Relaxed structures: LaTiPt2Zn

Biaxial strain was applied to LaTiPt2Zn in the (100) plane. Positive strain is tensile. The atoms and the rest of the lattice relaxed, so that the only stress is the imposed one.

LaTiPt2Zn (I-4m2), relaxed in HSE06:
{"group": "I-4m2", "cell": {"a": 4.06, "c": 12.052}, "sites": [["La", "2a", 0, 0, 0], ["Pt", "4e", 0, 0, 0.3847], ["Ti", "2c", 0, 0.5, 0.25], ["Zn", "2d", 0, 0.5, 0.75]]}

LaTiPt2Zn (I-4m2), +0.75% biaxial strain in the (100) plane, relaxed in r2SCAN:
{"group": "Imm2", "cell": {"a": 4.016, "b": 4.1, "c": 12.067}, "sites": [["La", "2a", 0, 0, 0.999], ["Pt", "2a", 0, 0, 0.3852], ["Pt", "2a", 0, 0, 0.6149], ["Ti", "2b", 0, 0.5, 0.7494], ["Zn", "2b", 0, 0.5, 0.2516]]}

LaTiPt2Zn (I-4m2), +0.75% biaxial strain in the (100) plane, relaxed in PBEsol:
{"group": "Imm2", "cell": {"a": 3.978, "b": 4.061, "c": 11.972}, "sites": [["La", "2a", 0, 0, 0.9989], ["Pt", "2a", 0, 0, 0.3866], ["Pt", "2a", 0, 0, 0.6135], ["Ti", "2b", 0, 0.5, 0.7492], ["Zn", "2b", 0, 0.5, 0.2517]]}

LaTiPt2Zn (I-4m2), +0.75% biaxial strain in the (100) plane, relaxed in HSE06:
{"group": "Imm2", "cell": {"a": 4.015, "b": 4.09, "c": 12.141}, "sites": [["La", "2b", 0, 0.5, 0.9991], ["Pt", "2b", 0, 0.5, 0.3848], ["Pt", "2b", 0, 0.5, 0.6153], ["Ti", "2a", 0, 0, 0.7493], ["Zn", "2a", 0, 0, 0.2514]]}

LaTiPt2Zn (I-4m2), +1.5% biaxial strain in the (100) plane, relaxed in r2SCAN:
{"group": "Imm2", "cell": {"a": 3.966, "b": 4.131, "c": 12.157}, "sites": [["La", "2a", 0, 0, 0.9981], ["Pt", "2a", 0, 0, 0.3852], ["Pt", "2a", 0, 0, 0.6149], ["Ti", "2b", 0, 0.5, 0.7487], ["Zn", "2b", 0, 0.5, 0.2531]]}

LaTiPt2Zn (I-4m2), +1.5% biaxial strain in the (100) plane, relaxed in PBEsol:
{"group": "Imm2", "cell": {"a": 3.926, "b": 4.091, "c": 12.062}, "sites": [["La", "2b", 0, 0.5, 0.9979], ["Pt", "2b", 0, 0.5, 0.3868], ["Pt", "2b", 0, 0.5, 0.6136], ["Ti", "2a", 0, 0, 0.7483], ["Zn", "2a", 0, 0, 0.2534]]}

LaTiPt2Zn (I-4m2), +1.5% biaxial strain in the (100) plane, relaxed in HSE06:
{"group": "Imm2", "cell": {"a": 3.969, "b": 4.121, "c": 12.231}, "sites": [["La", "2b", 0, 0.5, 0.9983], ["Pt", "2b", 0, 0.5, 0.385], ["Pt", "2b", 0, 0.5, 0.6153], ["Ti", "2a", 0, 0, 0.7487], ["Zn", "2a", 0, 0, 0.2528]]}

LaTiPt2Zn (I-4m2), +2.25% biaxial strain in the (100) plane, relaxed in r2SCAN:
{"group": "Imm2", "cell": {"a": 3.921, "b": 4.161, "c": 12.247}, "sites": [["La", "2a", 0, 0, 0.9973], ["Pt", "2a", 0, 0, 0.3852], ["Pt", "2a", 0, 0, 0.615], ["Ti", "2b", 0, 0.5, 0.7481], ["Zn", "2b", 0, 0.5, 0.2544]]}

LaTiPt2Zn (I-4m2), +2.25% biaxial strain in the (100) plane, relaxed in PBEsol:
{"group": "Imm2", "cell": {"a": 3.878, "b": 4.121, "c": 12.151}, "sites": [["La", "2a", 0, 0, 0.997], ["Pt", "2a", 0, 0, 0.3869], ["Pt", "2a", 0, 0, 0.6137], ["Ti", "2b", 0, 0.5, 0.7475], ["Zn", "2b", 0, 0.5, 0.2549]]}

LaTiPt2Zn (I-4m2), +2.25% biaxial strain in the (100) plane, relaxed in HSE06:
{"group": "Imm2", "cell": {"a": 3.922, "b": 4.151, "c": 12.322}, "sites": [["La", "2b", 0, 0.5, 0.9975], ["Pt", "2b", 0, 0.5, 0.385], ["Pt", "2b", 0, 0.5, 0.6152], ["Ti", "2a", 0, 0, 0.7482], ["Zn", "2a", 0, 0, 0.2542]]}

LaTiPt2Zn (I-4m2), +2.25% biaxial strain in the (100) plane, other dimensions held, relaxed in r2SCAN:
{"group": "Imm2", "cell": {"a": 4.07, "b": 4.161, "c": 12.247}, "sites": [["La", "2b", 0, 0.5, 0.9989], ["Pt", "2b", 0, 0.5, 0.3841], ["Pt", "2b", 0, 0.5, 0.6159], ["Ti", "2a", 0, 0, 0.7495], ["Zn", "2a", 0, 0, 0.2516]]}

LaTiPt2Zn (I-4m2), +2.25% biaxial strain in the (100) plane, other dimensions held, relaxed in PBEsol:
{"group": "Imm2", "cell": {"a": 4.031, "b": 4.121, "c": 12.151}, "sites": [["La", "2b", 0, 0.5, 0.9988], ["Pt", "2b", 0, 0.5, 0.3859], ["Pt", "2b", 0, 0.5, 0.6143], ["Ti", "2a", 0, 0, 0.7493], ["Zn", "2a", 0, 0, 0.2517]]}

LaTiPt2Zn (I-4m2), +2.25% biaxial strain in the (100) plane, other dimensions held, relaxed in HSE06:
{"group": "Imm2", "cell": {"a": 4.06, "b": 4.151, "c": 12.322}, "sites": [["La", "2b", 0, 0.5, 0.9989], ["Pt", "2b", 0, 0.5, 0.3837], ["Pt", "2b", 0, 0.5, 0.6167], ["Ti", "2a", 0, 0, 0.7492], ["Zn", "2a", 0, 0, 0.2515]]}
